Crystal record: BaCaPd4As4 (I4/mmm)

This crystal was derived from BaPd2As2 (P4/mmm) by replacing 50% of the Ba by Ca in an ordered pattern.

VASP relaxed the cell in r2SCAN, with PBE PAW potentials (Ca_sv, As, Pd, Ba_sv_GW), a 520 eV cutoff, Gaussian smearing of 0.1 eV. That geometry also served for LAK (VASP). A copy was also relaxed with PBEsol (VASP) and the machine-learned potential MACE-MPA-0.

Computing times, on virtual CPUs of a shared Intel Xeon server
Method | k-points | One run
r2SCAN (VASP) | 6×6×6 | not given
r2SCAN (GPAW) | 6×6×6 | 4.5 min on 8 CPUs
PBEsol (VASP) | 6×6×6 | not given
LAK (VASP) | 6×6×6 | not given
MACE-MPA-0 | n/a | under 1 s on 1 CPU
One run is the wall time to compute the 10-atom cell from scratch, at fixed geometry with those k-points, plus any analysis of its bands, orbitals and charges, which differs between methods.

The density of states is a broadened average over interpolated bands, and can be 20% or more from the value at the Fermi level itself.

The crystal is tetragonal (I4/mmm). Its primitive cell in extended XYZ format, in Å:
10
Lattice="-4.3111 4.3111 0 -4.3111 -4.3111 0 4.3111 0 5.5623" pbc="T T T"
As -2.156 -2.156 4.163
As -2.156 2.156 4.163
As -2.156 -2.156 1.399
As -2.156 2.156 1.399
Pd 2.156 0 2.781
Pd -2.156 0 2.781
Pd 0 2.156 2.781
Pd 0 -2.156 2.781
Ca 0 0 0
Ba -4.311 0 0

Method | Formation energy (eV/atom) | Volume per atom (Å³) | Bulk modulus (GPa) | Density of states within 0.4 eV of E_F (states/eV per atom)
r2SCAN | −0.792 | 20.68 | n/a | 0.39
PBEsol | −0.735 | 19.87 | n/a | 0.44
MACE-MPA-0 | −0.725 | 20.75 | 49 | n/a
LAK | n/a | n/a | n/a | 0.35

It has no band gap in r2SCAN, and the states at the Fermi level are mainly Pd d and As p.

At 0 K, MACE-MPA-0 finds no imaginary vibration in a supercell of 80 atoms. Its r2SCAN energy of mixing from BaPd2As2 and CaPd2As2 in the P4/mmm structure is +25 meV/atom.